Relaxed structures: Ag2HgSiSe3Te

In Ag2HgSiSe3Te, every Ag atom was replaced by Li, Na or Au. Each began in the structure of Ag2HgSiSe3Te, and the atoms and the lattice relaxed within its symmetry.

Ag2HgSiSe3Te (Cm), relaxed in PBEsol (VASP):
{"group": "Cm", "cell": {"a": 8.492, "b": 8.344, "c": 7.248, "beta": 124.78}, "sites": [["Ag", "4b", 0.4889, 0.2692, 0.0002], ["Hg", "2a", 0.0175, 0.5, 0.5079], ["Se", "2a", 0.1298, 0, 0.2917], ["Se", "4b", 0.1233, 0.2225, 0.754], ["Si", "2a", 0.0273, 0, 0.5243], ["Te", "2a", 0.1646, 0.5, 0.2506]]}

Au2HgSiSe3Te (Cm), held on the lattice of Ag2HgSiSe3Te, relaxed in PBEsol (VASP):
{"group": "Cm", "cell": {"a": 8.492, "b": 8.344, "c": 7.248, "beta": 124.78}, "sites": [["Au", "4b", 0.4609, 0.2704, 0.0203], ["Hg", "2a", 0.0598, 0.5, 0.5184], ["Se", "2a", 0.1493, 0, 0.287], ["Se", "4b", 0.1111, 0.2227, 0.7474], ["Si", "2a", 0.0384, 0, 0.5146], ["Te", "2a", 0.1721, 0.5, 0.2274]]}
